Relaxed structures: BaSi2

In BaSi2, every Si atom was replaced by Ge or Pb. Each began in the structure of BaSi2, and the atoms and the lattice relaxed within its symmetry.

BaGe2 (P-3m1), relaxed in HSE06 (our DFT code):
{"group": "P-3m1", "cell": {"a": 4.233, "c": 5.377}, "sites": [["Ba", "1a", 0, 0, 0], ["Ge", "2d", "1/3", "2/3", 0.4131]]}

BaGe2 (P-3m1), relaxed in HISS (our DFT code):
{"group": "P-3m1", "cell": {"a": 4.202, "c": 5.397}, "sites": [["Ba", "1a", 0, 0, 0], ["Ge", "2d", "1/3", "2/3", 0.4141]]}

BaGe2 (P-3m1), relaxed in LDA (SIESTA):
{"group": "P-3m1", "cell": {"a": 4.214, "c": 5.19}, "sites": [["Ba", "1a", 0, 0, 0], ["Ge", "2d", "1/3", "2/3", 0.4102]]}

BaPb2 (P-3m1), relaxed in LDA (GPAW):
{"group": "P-3m1", "cell": {"a": 4.842, "c": 5.189}, "sites": [["Ba", "1a", 0, 0, 0], ["Pb", "2d", "1/3", "2/3", 0.3821]]}

BaPb2 (P-3m1), relaxed in HISS (our DFT code):
{"group": "P-3m1", "cell": {"a": 4.873, "c": 5.489}, "sites": [["Ba", "1a", 0, 0, 0], ["Pb", "2d", "1/3", "2/3", 0.386]]}

BaGe2 (P-3m1), held on the lattice of BaSi2, relaxed in HSE06 (our DFT code):
{"group": "P-3m1", "cell": {"a": 4.046, "c": 5.376}, "sites": [["Ba", "1a", 0, 0, 0], ["Ge", "2d", "1/3", "2/3", 0.4135]]}

BaGe2 (P-3m1), held on the lattice of BaSi2, relaxed in HISS (our DFT code):
{"group": "P-3m1", "cell": {"a": 4.03, "c": 5.402}, "sites": [["Ba", "1a", 0, 0, 0], ["Ge", "2d", "1/3", "2/3", 0.4149]]}

BaGe2 (P-3m1), held on the lattice of BaSi2, relaxed in LDA (SIESTA):
{"group": "P-3m1", "cell": {"a": 4.023, "c": 5.143}, "sites": [["Ba", "1a", 0, 0, 0], ["Ge", "2d", "1/3", "2/3", 0.4108]]}
